Fe3Co3Pd2 (Fmmm)

The starting structure is that of Fe5Co3 (Im-3m), with 2/5 of the Fe replaced by Pd in one ordered arrangement.

Method
Structure relaxed by PBEsol in our DFT code. Also run on that structure: the hybrid HSE06 (our DFT code). Relaxed separately: the machine-learned potential SevenNet-l3i5.

Computing times, on virtual CPUs of a shared AMD EPYC server
Method | k-points | One run
PBEsol (our DFT code) | 9×9×9 | 1.9 min on 1 CPU
r2SCAN (our DFT code) | 9×9×9 | 95 s on 2 CPUs
HSE06 (our DFT code) | 7×7×7 | 78 s on 12 CPUs
RPA@PBEsol (VASP) | n/a | not given
SevenNet-l3i5 | n/a | under 1 s on 1 CPU
PBEsol+DMFT (w2dynamics) | 8×8×8 | not given
One run is the wall time to compute the 8-atom cell from scratch, at fixed geometry with those k-points, plus any analysis of its bands, orbitals and charges, which differs between methods. The RPA's time for a cell covers about twenty starts of its program, on the primitive cell and several k-meshes, which count as one run. DMFT's k-points and times are for primitive cells, which can have fewer atoms, and one run covers its bands and all the iterations of its loop.

HSE06 tends to make a metal's bands too wide and its moments too large, so a GGA is often nearer to measurement. The density of states is a broadened average over interpolated bands, and can be 20% or more from the value at the Fermi level itself. Bulk Fe3Co3Pd2 was computed with parallel spins. At its relaxed geometry under PBEsol, the lower of two antiparallel starts ends about 100 meV per magnetic atom higher, and no other order was tried.

Structure
The crystal is orthorhombic (Fmmm). Its primitive cell in extended XYZ format, in Å:
8
Lattice="0 3.6382 3.6013 3.6453 0 3.6013 3.6453 3.6382 0" pbc="T T T"
Fe 0 0 0
Fe 1.823 1.819 3.601
Fe 1.823 1.819 0
Co 3.645 1.819 1.801
Co 3.645 3.638 3.601
Co 0 1.819 1.801
Pd 1.823 3.638 1.801
Pd 1.823 0 1.801

Properties
Formation energy (eV/atom): PBEsol gives 0.047, SevenNet-l3i5 gives 0.012
Spin moment per atom (μB): PBEsol gives 1.72, HSE06 gives 1.93
Volume per atom (Å³): PBEsol gives 11.94, SevenNet-l3i5 gives 12.41
Bulk modulus (GPa): SevenNet-l3i5 gives 168
Density of states at E_F (states/eV per atom): PBEsol gives 0.88, HSE06 gives 0.39
Highest phonon at Γ (cm⁻¹): PBEsol gives 303, SevenNet-l3i5 gives 273

It has no band gap in PBEsol, and the states at the Fermi level are mainly Co d and Fe d. It has none in HSE06 either. Dynamical mean-field theory (PBEsol+DMFT in w2dynamics; U = 7.3 eV and J = 0.88 eV on Co d; U = 6.6 eV and J = 0.82 eV on Fe d; U = 5.1 eV and J = 0.7 eV on Pd d) describes the paramagnet at 600 K. Such results depend on U and J. The paramagnet is a bad metal, in which d electrons of Fe scatter too strongly to form quasiparticles, so it has no mass enhancement. It has unscreened d moments of up to 2.4 μB.

Stability
At 0 K, PBEsol finds no imaginary vibration at the zone centre, though SevenNet-l3i5 finds it unstable, with imaginary vibration at the zone centre (down to 110i cm⁻¹). In PBEsol it is unstable against its elements. The RPA's numerical error is about 5 meV per atom in a crystal with a clear gap and 15 in one without (40 in a magnetic metal), or at times three times that, so it doesn't resolve smaller differences. Its formation energies count from magnetic elements whose own energies can be 0.1 to 0.2 eV per atom off. In RPA@PBEsol (VASP), at the PBEsol geometry and so with some strain energy, this crystal's formation energy from the elements is −0.030 eV/atom.